Relaxed structures: InGaSe2

One point defect at a time was put into InGaSe2: Ga-on-Se antisite; In vacancy. The perfect cell has 32 atoms. Its lattice was held, and the atoms relaxed.

A neutral Ga-on-Se antisite in InGaSe2 (I4/mcm), 32-atom cell, relaxed in r2SCAN:
{"group": "Imm2", "cell": {"a": 11.639, "b": 12.192, "c": 11.639}, "sites": [["Ga", "2b", 0, 0.5, 0.2801], ["Ga", "4d", 0, 0.1246, 0.0007], ["Ga", "4d", 0, 0.1323, 0.5021], ["Ga", "4d", 0, 0.3749, 0.9959], ["Ga", "4d", 0, 0.3953, 0.5131], ["In", "4c", 0.2447, 0, 0.7459], ["In", "4c", 0.2499, 0.5, 0.7558], ["In", "8e", 0.2494, 0.2527, 0.7479], ["Se", "2a", 0, 0, 0.3471], ["Se", "2a", 0, 0, 0.6621], ["Se", "2b", 0, 0.5, 0.6937], ["Se", "4c", 0.1607, 0, 0.9997], ["Se", "4c", 0.162, 0.5, 0.9972], ["Se", "4d", 0, 0.2472, 0.8387], ["Se", "4d", 0, 0.2539, 0.161], ["Se", "8e", 0.1571, 0.2619, 0.5013]]}

A neutral Ga-on-Se antisite in InGaSe2 (I4/mcm), 32-atom cell, relaxed in PBEsol:
{"group": "Imm2", "cell": {"a": 11.456, "b": 12.115, "c": 11.456}, "sites": [["Ga", "2b", 0, 0.5, 0.2681], ["Ga", "4d", 0, 0.1251, 0.002], ["Ga", "4d", 0, 0.1323, 0.5019], ["Ga", "4d", 0, 0.3753, 0.995], ["Ga", "4d", 0, 0.3955, 0.5097], ["In", "4c", 0.2436, 0, 0.7481], ["In", "4c", 0.2498, 0.5, 0.7549], ["In", "8e", 0.25, 0.2471, 0.2494], ["Se", "2a", 0, 0, 0.3432], ["Se", "2a", 0, 0, 0.6655], ["Se", "2b", 0, 0.5, 0.6963], ["Se", "4c", 0.1645, 0, 0.0013], ["Se", "4c", 0.1659, 0.5, 0.9981], ["Se", "4d", 0, 0.2465, 0.8352], ["Se", "4d", 0, 0.2556, 0.1658], ["Se", "8e", 0.1609, 0.2616, 0.5012]]}

A neutral In vacancy in InGaSe2 (I4/mcm), 32-atom cell, relaxed in r2SCAN (doubtful: a reported test of magnetic order or of stability may not show what is said of it):
{"group": "I4", "cell": {"a": 11.639, "c": 12.192}, "sites": [["Ga", "8c", 0.2458, 0.7541, 0.1494], ["Ga", "8c", 0.249, 0.2509, 0.8994], ["In", "2a", 0, 0, 0.3683], ["In", "2a", 0, 0, 0.6505], ["In", "2a", 0, 0, 0.9317], ["In", "4b", 0, 0.5, 0.0258], ["In", "4b", 0, 0.5, 0.2734], ["Se", "8c", 0.086, 0.248, 0.0227], ["Se", "8c", 0.086, 0.7518, 0.2763], ["Se", "8c", 0.0909, 0.7481, 0.7728], ["Se", "8c", 0.091, 0.2519, 0.526]]}

A neutral In vacancy in InGaSe2 (I4/mcm), 32-atom cell, relaxed in PBEsol (doubtful: a reported test of magnetic order or of stability may not show what is said of it):
{"group": "I4", "cell": {"a": 11.456, "c": 12.115}, "sites": [["Ga", "8c", 0.247, 0.247, 0.1495], ["Ga", "8c", 0.2485, 0.7485, 0.3995], ["In", "2a", 0, 0, 0.3714], ["In", "2a", 0, 0, 0.6494], ["In", "2a", 0, 0, 0.9275], ["In", "4b", 0, 0.5, 0.0257], ["In", "4b", 0, 0.5, 0.2734], ["Se", "8c", 0.0825, 0.7522, 0.2756], ["Se", "8c", 0.0826, 0.2478, 0.0235], ["Se", "8c", 0.0865, 0.2495, 0.5252], ["Se", "8c", 0.0865, 0.7505, 0.7739]]}
